Relaxed structures: Li2Zn2PAs

In strained Li2Zn2PAs, one P atom in 4 was replaced by C, Si or S. All runs used one cell of 24 atoms, in which the atoms and the lattice normal to the strained plane relaxed.

C substituting for P in Li2Zn2PAs (R3m), under +1.2% of biaxial strain in the (0001) plane ({111} on the underlying cubic axes), 1 in 4, relaxed in PBE (GPAW):
{"group": "R3m", "cell": {"a": 8.392, "c": 19.732}, "sites": [["As", "3a", 0, 0, 0.0005], ["As", "9b", 0.1669, 0.3338, 0.3328], ["C", "3a", 0, 0, 0.4993], ["Li", "3a", 0, 0, 0.1343], ["Li", "3a", 0, 0, 0.6145], ["Li", "9b", 0.0156, 0.5078, 0.1301], ["Li", "9b", 0.1691, 0.3381, 0.957], ["P", "9b", 0.003, 0.5015, 0.4991], ["Zn", "3a", 0, 0, 0.3908], ["Zn", "3a", 0, 0, 0.8695], ["Zn", "9b", 0.0043, 0.5021, 0.3765], ["Zn", "9b", 0.1842, 0.3683, 0.2015]]}

Si substituting for P in Li2Zn2PAs (R3m), under +1.2% of biaxial strain in the (0001) plane ({111} on the underlying cubic axes), 1 in 4, relaxed in PBE (GPAW):
{"group": "R3m", "cell": {"a": 8.392, "c": 20.232}, "sites": [["As", "3a", 0, 0, 0.0003], ["As", "9b", 0.0015, 0.5008, 0.9996], ["Li", "3a", 0, 0, 0.1289], ["Li", "3a", 0, 0, 0.6263], ["Li", "9b", 0.1669, 0.3338, 0.9561], ["Li", "9b", 0.1691, 0.3381, 0.4609], ["P", "9b", 0.1671, 0.3341, 0.833], ["Si", "3a", 0, 0, 0.4998], ["Zn", "3a", 0, 0, 0.3785], ["Zn", "3a", 0, 0, 0.8725], ["Zn", "9b", 0.1668, 0.3336, 0.7108], ["Zn", "9b", 0.1702, 0.3404, 0.2041]]}

S substituting for P in Li2Zn2PAs (R3m), under +1.2% of biaxial strain in the (0001) plane ({111} on the underlying cubic axes), 1 in 4, relaxed in PBE (GPAW):
{"group": "R3m", "cell": {"a": 8.392, "c": 20.274}, "sites": [["As", "3a", 0, 0, 0.9991], ["As", "9b", 0.1674, 0.3348, 0.334], ["Li", "3a", 0, 0, 0.1237], ["Li", "3a", 0, 0, 0.6182], ["Li", "9b", 0.0035, 0.5018, 0.6242], ["Li", "9b", 0.0087, 0.5043, 0.1297], ["P", "9b", 0.1672, 0.3344, 0.833], ["S", "3a", 0, 0, 0.498], ["Zn", "3a", 0, 0, 0.3704], ["Zn", "3a", 0, 0, 0.8715], ["Zn", "9b", 0.0269, 0.5134, 0.8752], ["Zn", "9b", 0.1673, 0.3346, 0.7104]]}
